Computed properties of Mg4N (Pm-3m)

This crystal was derived from Mn4N (Pm-3m) by replacing Mn by Mg.

VASP relaxed the cell in PBEsol, with PBE PAW potentials (N, Mg), a 520 eV cutoff, Gaussian smearing of 0.1 eV. A copy was also relaxed with the machine-learned potential SevenNet-l3i5 and PBE+D2 (Quantum ESPRESSO).

Computing times, on virtual CPUs of a shared server
Method | k-points | One run
PBEsol (VASP) | 8×8×8 | not given
PBE+D2 (Quantum ESPRESSO) | 8×8×8 | 64 s on 1 CPU
r2SCAN (VASP) | 8×8×8 | not given
SevenNet-l3i5 | n/a | under 1 s on 1 CPU
One run is the wall time to compute the 5-atom cell from scratch, at fixed geometry with those k-points, plus any analysis of its bands, orbitals and charges, which differs between methods.

The density of states is a broadened average over interpolated bands, and can be 20% or more from the value at the Fermi level itself.

The crystal is cubic (Pm-3m). Its primitive cell in extended XYZ format, in Å:
5
Lattice="4.3835 0 0 0 4.3835 0 0 0 4.3835" pbc="T T T"
N 2.192 2.192 2.192
Mg 0 0 0
Mg 2.192 2.192 0
Mg 2.192 0 2.192
Mg 0 2.192 2.192

Formation energy (eV/atom): PBEsol gives −0.242, SevenNet-l3i5 gives −0.125, PBE+D2 gives −0.231
Volume per atom (Å³): PBEsol gives 16.85, SevenNet-l3i5 gives 16.58, PBE+D2 gives 16.12
Bulk modulus (GPa): PBEsol gives 65, SevenNet-l3i5 gives 67, PBE+D2 gives 77
Density of states at E_F (states/eV per atom): PBEsol gives 0.37, PBE+D2 gives 0.36
Shear modulus (GPa): PBEsol gives 41, SevenNet-l3i5 gives 32, PBE+D2 gives 51
Highest phonon at Γ (cm⁻¹): SevenNet-l3i5 gives 496, PBE+D2 gives 453

It has no band gap in PBEsol.

At 0 K, PBEsol in the program Quantum ESPRESSO finds no imaginary vibration at the zone centre.